Relaxed structures: In4NAs3

In In4NAs3, every In atom was replaced by Al or Ga. Each began in the structure of In4NAs3, and the atoms and the lattice relaxed within its symmetry.

In4NAs3 (Pmm2), relaxed in BEEF-vdW (VASP) (doubtful: the result may have an error that comes from the set-up or the analysis):
{"group": "Pmm2", "cell": {"a": 4.189, "b": 8.48, "c": 5.881}, "sites": [["As", "1d", 0.5, 0.5, 0.7469], ["As", "2g", 0, 0.23, 0.248], ["In", "1a", 0, 0, 0.9348], ["In", "1b", 0, 0.5, 0.0248], ["In", "2h", 0.5, 0.2149, 0.5259], ["N", "1c", 0.5, 0, 0.7458]]}

Al4NAs3 (Pmm2), relaxed in BEEF-vdW (VASP) (doubtful: the result may have an error that comes from the set-up or the analysis):
{"group": "Pmm2", "cell": {"a": 3.818, "b": 7.761, "c": 5.305}, "sites": [["Al", "1a", 0, 0, 0.9243], ["Al", "1b", 0, 0.5, 0.0275], ["Al", "2h", 0.5, 0.2059, 0.5329], ["As", "1d", 0.5, 0.5, 0.7443], ["As", "2g", 0, 0.2272, 0.2484], ["N", "1c", 0.5, 0, 0.7412]]}

Ga4NAs3 (Pmm2), relaxed in BEEF-vdW (VASP) (doubtful: the result may have an error that comes from the set-up or the analysis):
{"group": "Pmm2", "cell": {"a": 3.887, "b": 7.829, "c": 5.416}, "sites": [["As", "1d", 0.5, 0.5, 0.7481], ["As", "2g", 0, 0.2307, 0.249], ["Ga", "1a", 0, 0, 0.9352], ["Ga", "1b", 0, 0.5, 0.0234], ["Ga", "2h", 0.5, 0.2101, 0.5265], ["N", "1c", 0.5, 0, 0.7421]]}
